Relaxed structures: KCoF3

Hydrostatic pressure was applied to KCoF3. The atoms and the lattice relaxed at each pressure.

KCoF3 (P4/mmm), spin-polarized, relaxed in PBEsol (GPAW):
{"group": "P4/mmm", "cell": {"a": 4.011, "c": 4.067}, "sites": [["Co", "1d", 0.5, 0.5, 0.5], ["F", "1c", 0.5, 0.5, 0], ["F", "2e", 0, 0.5, 0.5], ["K", "1a", 0, 0, 0]]}

KCoF3 (P4/mmm), at 1.5 GPa, spin-polarized, relaxed in PBEsol (GPAW):
{"group": "P4/mmm", "cell": {"a": 3.989, "c": 4.042}, "sites": [["Co", "1d", 0.5, 0.5, 0.5], ["F", "1c", 0.5, 0.5, 0], ["F", "2e", 0, 0.5, 0.5], ["K", "1a", 0, 0, 0]]}

KCoF3 (P4/mmm), at 3 GPa, spin-polarized, relaxed in r2SCAN (VASP) (doubtful: the run may have ended in a false, metastable or unconverged electronic or spin state):
{"group": "P4/mmm", "cell": {"a": 3.978, "c": 4.017}, "sites": [["Co", "1d", 0.5, 0.5, 0.5], ["F", "1c", 0.5, 0.5, 0], ["F", "2e", 0, 0.5, 0.5], ["K", "1a", 0, 0, 0]]}

KCoF3 (P4/mmm), at 3 GPa, spin-polarized, relaxed in PBEsol (GPAW):
{"group": "P4/mmm", "cell": {"a": 3.969, "c": 4.02}, "sites": [["Co", "1d", 0.5, 0.5, 0.5], ["F", "1c", 0.5, 0.5, 0], ["F", "2e", 0, 0.5, 0.5], ["K", "1a", 0, 0, 0]]}

KCoF3 (P4/mmm), at 4.5 GPa, spin-polarized, relaxed in r2SCAN (VASP) (doubtful: the run may have ended in a false, metastable or unconverged electronic or spin state):
{"group": "P4/mmm", "cell": {"a": 3.959, "c": 3.997}, "sites": [["Co", "1d", 0.5, 0.5, 0.5], ["F", "1c", 0.5, 0.5, 0], ["F", "2e", 0, 0.5, 0.5], ["K", "1a", 0, 0, 0]]}

KCoF3 (P4/mmm), at 4.5 GPa, spin-polarized, relaxed in PBEsol (GPAW):
{"group": "P4/mmm", "cell": {"a": 3.95, "c": 4.0}, "sites": [["Co", "1d", 0.5, 0.5, 0.5], ["F", "1c", 0.5, 0.5, 0], ["F", "2e", 0, 0.5, 0.5], ["K", "1a", 0, 0, 0]]}

KCoF3 (P4/mmm), at 6 GPa, spin-polarized, relaxed in r2SCAN (VASP) (doubtful: the run may have ended in a false, metastable or unconverged electronic or spin state):
{"group": "P4/mmm", "cell": {"a": 3.942, "c": 3.979}, "sites": [["Co", "1d", 0.5, 0.5, 0.5], ["F", "1c", 0.5, 0.5, 0], ["F", "2e", 0, 0.5, 0.5], ["K", "1a", 0, 0, 0]]}

KCoF3 (P4/mmm), at 6 GPa, spin-polarized, relaxed in PBEsol (GPAW):
{"group": "P4/mmm", "cell": {"a": 3.932, "c": 3.981}, "sites": [["Co", "1d", 0.5, 0.5, 0.5], ["F", "1c", 0.5, 0.5, 0], ["F", "2e", 0, 0.5, 0.5], ["K", "1a", 0, 0, 0]]}
